Monoclinic WNi3GeSi3 from first principles

This crystal was built from TiNi3GeSi3 (Pm; itself made from NiSi by substitution) by replacing Ti by W.

The geometry is from PBEsol (VASP, 500 eV cutoff) under symmetry constraints. Values from the machine-learned potential MACE-MPA-0 follow a separate relaxation.

Computing times, on virtual CPUs of a shared server
Method | k-points | One run
PBEsol (VASP) | 6×12×5 | 2.3 min on 2 CPUs
r2SCAN (VASP) | 6×12×5 | 3.7 min on 4 CPUs
MACE-MPA-0 | n/a | under 1 s on 1 CPU
One run is the wall time to compute the 8-atom cell from scratch, at fixed geometry with those k-points, plus any analysis of its bands, orbitals and charges, which differs between methods.

The density of states is a broadened average over interpolated bands, and can be 20% or more from the value at the Fermi level itself. The properties listed below are for a state with no moment on Ni.

Method | Formation energy (eV/atom) | Volume per atom (Å³) | Bulk modulus (GPa) | Density of states at E_F (states/eV per atom)
PBEsol | −0.320 | 12.88 | n/a | 0.41
MACE-MPA-0 | −0.290 | 13.29 | 166 | n/a

It has no band gap in PBEsol, and the states at the Fermi level are mainly Ni d and W d.

At 0 K, MACE-MPA-0 finds no imaginary vibration in a supercell of 16 atoms.

The crystal is monoclinic (Pm). Its primitive cell in JSON:
{"lattice_angstrom": [[5.6646, 0.0, 0.0498], [0.0, 2.9136, 0.0], [0.0561, 0.0, 6.2416]], "species": ["Si", "Si", "Si", "W", "Ni", "Ni", "Ni", "Ge"], "fractional": [[0.8011, 0.5, 0.5384], [0.1826, 0.0, 0.4324], [0.6924, 0.0, 0.0904], [0.9982, 0.0, 0.8114], [0.5022, 0.0, 0.6722], [0.49, 0.5, 0.3111], [0.9975, 0.5, 0.1956], [0.336, 0.5, 0.9486]]}